Relaxed structures: InGa3N3As

In InGa3N3As, every Ga atom was replaced by B or Al. Each began in the structure of InGa3N3As, and the atoms and the lattice relaxed within its symmetry.

InGa3N3As (P3m1), relaxed in optB88-vdW (SIESTA):
{"group": "P3m1", "cell": {"a": 3.515, "c": 11.782}, "sites": [["As", "1b", "1/3", "2/3", 0.8225], ["Ga", "1b", "1/3", "2/3", 0.0363], ["Ga", "1c", "2/3", "1/3", 0.2515], ["Ga", "1c", "2/3", "1/3", 0.7197], ["In", "1b", "1/3", "2/3", 0.487], ["N", "1b", "1/3", "2/3", 0.2989], ["N", "1c", "2/3", "1/3", 0.0822], ["N", "1c", "2/3", "1/3", 0.5539]]}

InAl3N3As (P3m1), relaxed in PBE (ABINIT):
{"group": "P3m1", "cell": {"a": 3.415, "c": 11.591}, "sites": [["Al", "1b", "1/3", "2/3", 0.0444], ["Al", "1c", "2/3", "1/3", 0.248], ["Al", "1c", "2/3", "1/3", 0.7182], ["As", "1b", "1/3", "2/3", 0.8288], ["In", "1b", "1/3", "2/3", 0.4834], ["N", "1b", "1/3", "2/3", 0.2889], ["N", "1c", "2/3", "1/3", 0.0832], ["N", "1c", "2/3", "1/3", 0.5571]]}

InAl3N3As (P3m1), relaxed in optB88-vdW (SIESTA):
{"group": "P3m1", "cell": {"a": 3.441, "c": 11.61}, "sites": [["Al", "1b", "1/3", "2/3", 0.0423], ["Al", "1c", "2/3", "1/3", 0.2482], ["Al", "1c", "2/3", "1/3", 0.7192], ["As", "1b", "1/3", "2/3", 0.8275], ["In", "1b", "1/3", "2/3", 0.4843], ["N", "1b", "1/3", "2/3", 0.29], ["N", "1c", "2/3", "1/3", 0.0832], ["N", "1c", "2/3", "1/3", 0.5573]]}

InAl3N3As (P3m1), held on the lattice of InGa3N3As, relaxed in PBE (ABINIT):
{"group": "P3m1", "cell": {"a": 3.496, "c": 11.721}, "sites": [["Al", "1b", "1/3", "2/3", 0.044], ["Al", "1c", "2/3", "1/3", 0.2482], ["Al", "1c", "2/3", "1/3", 0.7182], ["As", "1b", "1/3", "2/3", 0.8256], ["In", "1b", "1/3", "2/3", 0.4854], ["N", "1b", "1/3", "2/3", 0.2903], ["N", "1c", "2/3", "1/3", 0.0839], ["N", "1c", "2/3", "1/3", 0.5564]]}

InAl3N3As (P3m1), held on the lattice of InGa3N3As, relaxed in optB88-vdW (SIESTA):
{"group": "P3m1", "cell": {"a": 3.515, "c": 11.78}, "sites": [["Al", "1b", "1/3", "2/3", 0.042], ["Al", "1c", "2/3", "1/3", 0.2483], ["Al", "1c", "2/3", "1/3", 0.7191], ["As", "1b", "1/3", "2/3", 0.825], ["In", "1b", "1/3", "2/3", 0.4857], ["N", "1b", "1/3", "2/3", 0.2911], ["N", "1c", "2/3", "1/3", 0.0839], ["N", "1c", "2/3", "1/3", 0.5569]]}
